Relaxed structures: Sn3S5Se

In Sn3S5Se, every Sn atom was replaced by Ge, Zr or Hf. Each began in the structure of Sn3S5Se, and the atoms and the lattice relaxed within its symmetry.

Sn3S5Se (Cm), relaxed in r2SCAN+D3(BJ):
{"group": "Cm", "cell": {"a": 13.624, "b": 3.688, "c": 8.772, "beta": 105.4}, "sites": [["S", "2a", 0.0285, 0, 0.304], ["S", "2a", 0.1364, 0.5, 0.0346], ["S", "2a", 0.1969, 0.5, 0.6377], ["S", "2a", 0.2999, 0, 0.3625], ["S", "2a", 0.3631, 0, 0.9694], ["Se", "2a", 0.4778, 0.5, 0.6893], ["Sn", "2a", 0.165, 0.5, 0.3342], ["Sn", "2a", 0.3324, 0, 0.6657], ["Sn", "2a", 0.4999, 0.5, 0.0026]]}

Sn3S5Se (Cm), relaxed in rVV10:
{"group": "Cm", "cell": {"a": 13.476, "b": 3.776, "c": 8.79, "beta": 103.04}, "sites": [["S", "2a", 0.0249, 0, 0.3073], ["S", "2a", 0.1396, 0.5, 0.0317], ["S", "2a", 0.1939, 0.5, 0.6413], ["S", "2a", 0.3029, 0, 0.3588], ["S", "2a", 0.3596, 0, 0.973], ["Se", "2a", 0.4819, 0.5, 0.6853], ["Sn", "2a", 0.165, 0.5, 0.3339], ["Sn", "2a", 0.3325, 0, 0.6657], ["Sn", "2a", 0.4997, 0.5, 0.003]]}

Sn3S5Se (Cm), relaxed in HSE06+D3(BJ):
{"group": "Cm", "cell": {"a": 13.203, "b": 3.651, "c": 8.572, "beta": 103.92}, "sites": [["S", "2a", 0.0261, 0, 0.3065], ["S", "2a", 0.1387, 0.5, 0.0317], ["S", "2a", 0.1944, 0.5, 0.6402], ["S", "2a", 0.3026, 0, 0.3601], ["S", "2a", 0.3605, 0, 0.9723], ["Se", "2a", 0.4804, 0.5, 0.6866], ["Sn", "2a", 0.1652, 0.5, 0.334], ["Sn", "2a", 0.3322, 0, 0.6661], ["Sn", "2a", 0.4997, 0.5, 0.0026]]}

Zr3S5Se (Cm), held on the lattice of Sn3S5Se, relaxed in r2SCAN+D3(BJ):
{"group": "Cm", "cell": {"a": 13.625, "b": 3.688, "c": 8.773, "beta": 105.41}, "sites": [["S", "2a", 0.0307, 0, 0.3042], ["S", "2a", 0.1341, 0.5, 0.0331], ["S", "2a", 0.1977, 0.5, 0.6357], ["S", "2a", 0.3004, 0, 0.3641], ["S", "2a", 0.3636, 0, 0.9682], ["Se", "2a", 0.4777, 0.5, 0.6905], ["Zr", "2a", 0.1662, 0.5, 0.333], ["Zr", "2a", 0.3307, 0, 0.6668], ["Zr", "2a", 0.4989, 0.5, 0.0044]]}

Zr3S5Se (Cm), held on the lattice of Sn3S5Se, relaxed in rVV10:
{"group": "Cm", "cell": {"a": 13.475, "b": 3.775, "c": 8.791, "beta": 103.05}, "sites": [["S", "2a", 0.0301, 0, 0.306], ["S", "2a", 0.135, 0.5, 0.031], ["S", "2a", 0.1964, 0.5, 0.6365], ["S", "2a", 0.3021, 0, 0.3627], ["S", "2a", 0.3619, 0, 0.97], ["Se", "2a", 0.4794, 0.5, 0.689], ["Zr", "2a", 0.167, 0.5, 0.3318], ["Zr", "2a", 0.3299, 0, 0.6675], ["Zr", "2a", 0.4983, 0.5, 0.0056]]}

Zr3S5Se (Cm), held on the lattice of Sn3S5Se, relaxed in HSE06+D3(BJ):
{"group": "Cm", "cell": {"a": 13.204, "b": 3.651, "c": 8.573, "beta": 103.94}, "sites": [["S", "2a", 0.0283, 0, 0.3075], ["S", "2a", 0.1368, 0.5, 0.0292], ["S", "2a", 0.1943, 0.5, 0.6381], ["S", "2a", 0.3041, 0, 0.3613], ["S", "2a", 0.3601, 0, 0.9718], ["Se", "2a", 0.4805, 0.5, 0.6875], ["Zr", "2a", 0.1669, 0.5, 0.3325], ["Zr", "2a", 0.3304, 0, 0.6673], ["Zr", "2a", 0.4986, 0.5, 0.0048]]}
